Mg2Mn2S3Se (R-3m)

Mg2Mn2S3Se was modelled from Pb2Sn2S3Se (R-3m; itself made from Pb4S3Se by substitution) by replacing Pb by Mg, then replacing Sn by Mn.

Structure relaxed by r2SCAN in the program VASP. Relaxed separately: PBEsol (VASP) and the machine-learned potential PET-OMat-S.

Computing times, on virtual CPUs of a shared AMD EPYC server
Method | k-points | One run
r2SCAN (VASP) | 11×11×11 | 8.2 min on 16 CPUs
PBEsol (VASP) | 11×11×11 | 3.9 min on 8 CPUs
PET-OMat-S | n/a | under 1 s on 1 CPU
One run is the wall time to compute the 8-atom cell from scratch, at fixed geometry with those k-points, plus any analysis of its bands, orbitals and charges, which differs between methods.

The formation energy's elemental references include antiferromagnetic fcc Mn and the S8 molecule. Bulk Mg2Mn2S3Se was computed with parallel spins. At its relaxed geometry under PBEsol, one antiparallel start ends about 125 meV per magnetic atom lower, so the moment, gap and stability given are not the ground state's.

data_Mg2Mn2S3Se
_symmetry_space_group_name_H-M 'R-3m'
_symmetry_Int_Tables_number 166
_cell_length_a 3.722
_cell_length_b 3.722
_cell_length_c 36.546
_cell_angle_alpha 90
_cell_angle_beta 90
_cell_angle_gamma 120
loop_
_atom_site_label
_atom_site_fract_x
_atom_site_fract_y
_atom_site_fract_z
S1 0 0 0.2482
S2 0 0 0.5
Se1 0 0 0
Mn1 0 0 0.3779
Mg1 0 0 0.1259

At 0 K, PET-OMat-S finds no imaginary vibration in a supercell of 32 atoms.

Property | Method and value
Band gap (eV) | r2SCAN gives 0.52, PBEsol gives 0.00
Formation energy (eV/atom) | r2SCAN gives −1.317, PBEsol gives −0.900, PET-OMat-S gives −0.924
Spin moment per atom (μB) | r2SCAN gives 1.25, PBEsol gives 1.17
Volume per atom (Å³) | r2SCAN gives 18.27, PBEsol gives 17.37, PET-OMat-S gives 18.43
Bulk modulus (GPa) | PET-OMat-S gives 66

In r2SCAN the valence edge is mainly Se p and Mn d; the conduction edge is mainly Mn d.